Relaxed structures: HfZn2

The amount of Cu in HfZn2 was varied, by putting it in place of one Zn atom in cells of 24 and 6 atoms. In each cell the atoms and the lattice relaxed.

Cu substituting for Zn in HfZn2 (Fd-3m), 6.25% Cu, relaxed in r2SCAN (our DFT code):
{"group": "R-3m", "cell": {"a": 10.297, "c": 12.547}, "sites": [["Cu", "3b", 0, 0, 0.5], ["Hf", "6c", 0, 0, 0.1249], ["Hf", "18h", 0.0013, 0.5006, 0.125], ["Zn", "9d", 0, 0.5, 0.5], ["Zn", "18f", 0, 0.2502, 0], ["Zn", "18h", 0.0828, 0.1656, 0.6645]]}

Cu substituting for Zn in HfZn2 (Fd-3m), 6.25% Cu, relaxed in PBEsol (Quantum ESPRESSO):
{"group": "R-3m", "cell": {"a": 10.212, "c": 12.446}, "sites": [["Cu", "3b", 0, 0, 0.5], ["Hf", "6c", 0, 0, 0.1249], ["Hf", "18h", 0.0012, 0.5006, 0.1248], ["Zn", "9d", 0, 0.5, 0.5], ["Zn", "18f", 0, 0.2501, 0], ["Zn", "18h", 0.0829, 0.1657, 0.6645]]}

Cu substituting for Zn in HfZn2 (Fd-3m), 25% Cu, relaxed in r2SCAN (our DFT code):
{"group": "R-3m", "cell": {"a": 5.132, "c": 12.401}, "sites": [["Cu", "3b", 0, 0, 0.5], ["Hf", "6c", 0, 0, 0.1262], ["Zn", "9e", 0, 0.5, 0]]}

Cu substituting for Zn in HfZn2 (Fd-3m), 25% Cu, relaxed in PBEsol (Quantum ESPRESSO):
{"group": "R-3m", "cell": {"a": 5.091, "c": 12.302}, "sites": [["Cu", "3b", 0, 0, 0.5], ["Hf", "6c", 0, 0, 0.1256], ["Zn", "9e", 0, 0.5, 0]]}
